Computed properties of NiIn6 (P4/mmm)

The starting structure is a calculated one from the Alexandria database (agm002348655).

Structure relaxed by r2SCAN in our DFT code. Also run on that structure: the hybrid HSE06 (our DFT code) and the hybrid HISS+SOC (our DFT code). Relaxed separately: PBEsol (our DFT code).

Computing times, on virtual CPUs of a shared AMD EPYC server
Method | k-points | One run
r2SCAN (our DFT code) | 9×9×5 | 37 s on 1 CPU
r2SCAN (VASP) | 9×9×5 | not given
PBEsol (our DFT code) | 9×9×5 | 32 s on 1 CPU
r2SCAN (our DFT code, second run) | 9×9×5 | 29 s on 1 CPU
HSE06 (our DFT code) | 7×7×4 | 46 s on 4 CPUs
HISS+SOC (our DFT code) | 7×7×4 | 2.5 min on 16 CPUs
PBEsol+DMFT (w2dynamics) | 8×8×4 | not given
One run is the wall time to compute the 7-atom cell from scratch, at fixed geometry with those k-points, plus any analysis of its bands, orbitals and charges, which differs between methods. DMFT's k-points and times are for primitive cells, which can have fewer atoms, and one run covers its bands and all the iterations of its loop.

The properties listed below are for a state with no moment on Ni. HSE06 tends to make a metal's bands too wide and its moments too large, so a GGA is often nearer to measurement. HISS+SOC tends to make a metal's bands too wide and its moments too large, so a GGA is often nearer to measurement. HISS is a doubly range-separated hybrid on PBE, with exact exchange only at middle range. The density of states is a broadened average over interpolated bands, and can be 20% or more from the value at the Fermi level itself.

The crystal is tetragonal (P4/mmm). Its primitive cell in extended XYZ format, in Å:
7
Lattice="4.4221 0 0 0 4.4221 0 0 0 8.3883" pbc="T T T"
Ni 0 0 0
In 0 0 4.194
In 2.211 2.211 4.194
In 0 2.211 1.539
In 0 2.211 6.85
In 2.211 0 1.539
In 2.211 0 6.85

Property | Method and value
Formation energy (eV/atom) | r2SCAN gives −0.025, PBEsol gives −0.014
Volume per atom (Å³) | r2SCAN gives 23.43, PBEsol gives 22.84
Density of states at E_F (states/eV per atom) | r2SCAN gives 0.47, HSE06 gives 0.38, PBEsol gives 0.49, HISS+SOC gives 0.36
Highest phonon at Γ (cm⁻¹) | PBEsol gives 173

It has no band gap in r2SCAN. It has none in HSE06 or HISS+SOC either. BEEF-vdW in the program VASP disagrees on the volume per atom, giving 25.42 Å³. Dynamical mean-field theory (PBEsol+DMFT in w2dynamics; U = 8.5 eV and J = 0.93 eV on Ni d) describes the paramagnet at 600 K. Such results depend on U and J. The paramagnet is a Fermi liquid. It has a mass enhancement of 1.1 and no large unscreened d moment.

At 0 K, PBEsol finds an imaginary vibration in a supercell of 126 atoms, which may only come from too few k-points.